RbKSc2P2O (I4mm)

This crystal was built from RbKSc2As2O (I4mm) by replacing As by P.

How was it computed?
r2SCAN: meta-GGA DFT (VASP), gave the structure
HSE06: hybrid DFT (VASP), at the r2SCAN geometry
PBEsol: plane-wave DFT (GPAW), relaxed for itself
SevenNet-l3i5: machine-learned potential, relaxed for itself

Computing times, on virtual CPUs of a shared AMD EPYC server
Method | k-points | One run
r2SCAN (VASP) | 9×9×9 | not given
r2SCAN (GPAW) | 9×9×9 | 55 min on 8 CPUs
PBEsol (GPAW) | 9×9×9 | 15 min on 8 CPUs
HSE06 (VASP) | 8×8×8 | not given
SevenNet-l3i5 | n/a | under 1 s on 1 CPU
One run is the wall time to compute the 7-atom cell from scratch, at fixed geometry with those k-points, plus any analysis of its bands, orbitals and charges, which differs between methods. HSE06 (VASP) takes its exact exchange from every second k-point along each axis.

The formation energy's elemental references include orthorhombic P. The density of states is a broadened average over interpolated bands, and can be 20% or more from the value at the Fermi level itself.

What does the calculation predict?
Property | Method and value
Band gap (eV) | r2SCAN gives 0.18, HSE06 gives 0.69, PBEsol gives 0.00
Formation energy (eV/atom) | r2SCAN gives −1.702, PBEsol gives −1.537, SevenNet-l3i5 gives −1.499
Volume per atom (Å³) | r2SCAN gives 22.89, PBEsol gives 22.22, SevenNet-l3i5 gives 23.40
Bulk modulus (GPa) | SevenNet-l3i5 gives 27
Density of states at E_F (states/eV per atom) | PBEsol gives 0.20

What is known of its stability?
At 0 K, SevenNet-l3i5 finds no imaginary vibration in a supercell of 28 atoms.

Where are the atoms?
data_RbKSc2P2O
_symmetry_space_group_name_H-M 'I4mm'
_symmetry_Int_Tables_number 107
_cell_length_a 4.329
_cell_length_b 4.329
_cell_length_c 17.102
_cell_angle_alpha 90
_cell_angle_beta 90
_cell_angle_gamma 90
loop_
_atom_site_label
_atom_site_fract_x
_atom_site_fract_y
_atom_site_fract_z
O1 0 0 0.8142
K1 0 0 0.6419
Sc1 0 0.5 0.3153
P1 0 0 0.4152
P2 0 0 0.2141
Rb1 0 0 0.0002